Computed properties of MgHgZnTe3 (P3m1)

The starting structure is that of ZnTe (F-43m), with 1/3 of the Zn replaced by Mg and 1/3 of the Zn replaced by Hg in one ordered arrangement.

Method
PBEsol: plane-wave DFT (our DFT code), gave the structure
HSE06: hybrid DFT (VASP), at the PBEsol geometry
PET-OMat-S: machine-learned potential, relaxed for itself
r2SCAN: meta-GGA DFT (our DFT code), relaxed for itself

Computing times, on virtual CPUs of a shared Intel Xeon (Granite Rapids) server
Method | k-points | One run
PBEsol (our DFT code) | 7×7×3 | 49 s on 1 CPU
r2SCAN (our DFT code) | 7×7×3 | 36 s on 1 CPU
HSE06 (VASP) | 4×4×2 | not given
PET-OMat-S | n/a | under 1 s on 1 CPU
One run is the wall time to compute the 6-atom cell from scratch, at fixed geometry with those k-points, plus any analysis of its bands, orbitals and charges, which differs between methods.

Spin-orbit coupling is left out of the properties listed below, though the crystal holds Hg and Te.

Properties
Property | Method and value
Band gap (eV) | PBEsol gives 0.34, HSE06 gives 1.18, r2SCAN gives 0.76
Formation energy (eV/atom) | PBEsol gives −0.434, PET-OMat-S gives −0.485, r2SCAN gives −0.584
Volume per atom (Å³) | PBEsol gives 31.87, PET-OMat-S gives 33.63, r2SCAN gives 32.57
Bulk modulus (GPa) | PBEsol gives 42, PET-OMat-S gives 36, r2SCAN gives 42
Harmonic-mean electron mass (m_e) | PBEsol gives 0.042, r2SCAN gives 0.077
Harmonic-mean hole mass (m_e) | PBEsol gives 0.11, r2SCAN gives 0.19

In PBEsol the gap is direct; the valence edge is mainly Te p; the conduction edge is mainly Zn s, Hg s and Te s.

Stability
At 0 K, PBEsol finds no imaginary vibration at the zone centre.

Structure
The crystal is trigonal, P3m1 (No. 156), with a = 4.486 Å, c = 10.973 Å. Its sites are Mg 1b (1/3, 2/3, 0.8389); Zn 1c (2/3, 1/3, 0.1644); Te 1a (0, 0, 0.7523), 1c (2/3, 1/3, 0.4037), 1b (1/3, 2/3, 0.0942); Hg 1a (0, 0, 0.4965). Mg has 4 Te at 2.76 to 2.80 Å; Zn has 4 Te at 2.63 to 2.70 Å; Hg has 4 Te at 2.78 to 2.81 Å.